Triclinic Fe2B2O5 from first principles

The starting structure is Materials Project mp-19333.

VASP relaxed the atoms and the lattice in PBE+U, with PBE PAW potentials (B, O, Fe_pv), a 520 eV cutoff, Gaussian smearing of 0.05 eV, U = 5.3 eV on Fe d and 7×4×3 k-points along the computed cell's own vectors. r2SCAN was run once at that geometry, with no U, from the same starting spins. The spins are collinear and spin–orbit coupling is left out, so no moment has an orbital part. An atom's moment is the part within a sphere round it, so the atoms' moments needn't add up to the cell's. In a test, such moments on V to Ni lay typically 0.2 to 0.4 μB from measured ordered moments. In a test, a search of spin orders like the one below ended with antiparallel spins for three in four known antiferromagnets, and with parallel ones for seven in eight ferromagnets.

Computing times, on virtual CPUs of a shared Intel Xeon server
Method | k-points | Work | Runs | Total CPU time
PBE+U (VASP) | 7×4×3 | 1 cell of 18 atoms, relaxed | 8 | 26 h
r2SCAN (VASP) | 7×4×3 | 1 cell of 18 atoms, fixed geometry | 1 | 1.9 h
A total includes any relaxation, mostly from another method's geometry, and further runs for band edges, spin states, other properties or references, whose cells and meshes can differ.

The PBE+U formation energy is against the pure elements, each relaxed by the same method but with no U on Fe. It includes the fitted corrections of Wang et al. (2021) that the Materials Project uses: −0.687 eV for each O and −2.256 eV for each Fe. In a test on known compounds, such values lay typically 0.05 eV per atom from measured enthalpies, and over 0.18 in one case of ten. It doesn't show whether the crystal is stable against other compounds.

The crystal is triclinic (P-1). Its 18-atom cell in JSON:
{"lattice_angstrom": [[3.3053, 0.0026, -0.0255], [-0.1688, 6.2149, -0.0219], [-0.1179, -2.3482, 9.2091]], "species": ["B", "B", "B", "B", "O", "O", "O", "O", "O", "O", "O", "O", "O", "O", "Fe", "Fe", "Fe", "Fe"], "fractional": [[0.6611, 0.1247, 0.8307], [0.3389, 0.8753, 0.1693], [0.3024, 0.3205, 0.6458], [0.6976, 0.6795, 0.3542], [0.2242, 0.0876, 0.1806], [0.738, 0.3082, 0.9434], [0.262, 0.6918, 0.0566], [0.7758, 0.9124, 0.8194], [0.7455, 0.4744, 0.2609], [0.2386, 0.2732, 0.4999], [0.5659, 0.8575, 0.2961], [0.4341, 0.1425, 0.7039], [0.7614, 0.7268, 0.5001], [0.2545, 0.5256, 0.7391], [0.7618, 0.6349, 0.8984], [0.2382, 0.3651, 0.1016], [0.2641, 0.7902, 0.6373], [0.7359, 0.2098, 0.3627]]}

Spin moments in μB, in the same order of atoms:
PBE+U: 0.02 0.01 0.00 0.01 0.00 0.05 0.05 0.05 0.01 −0.03 −0.01 0.02 0.04 0.05 3.76 3.76 3.76 −3.75
r2SCAN: 0.02 0.01 0.00 0.01 0.00 0.10 0.09 0.09 0.01 −0.06 −0.02 0.03 0.07 0.09 3.67 3.67 3.65 −3.64

Net spin moment of the 18-atom cell: PBE+U gives 8.00 μB, r2SCAN gives 8.00 μB
Formation energy: PBE+U gives −2.289 eV/atom
Volume: PBE+U gives 10.50 Å³ per atom

In PBE+U the state given has antiparallel spins that don't cancel, and a gap at the computed k-points. Its spins started with sizes of 5 μB on Fe. The crystal was first relaxed from a start with parallel spins, and two other patterns of signs were then tried at that geometry. The lower lay 1 meV per atom of Fe below the first state, so it was relaxed in its turn and is the one given. The first had parallel spins, with a net moment of 16.00 μB for this cell. So small a difference leaves the true order open. The relaxation kept the symmetry of the atoms and their starting spins. Any distortions of under 0.02 Å were then averaged out.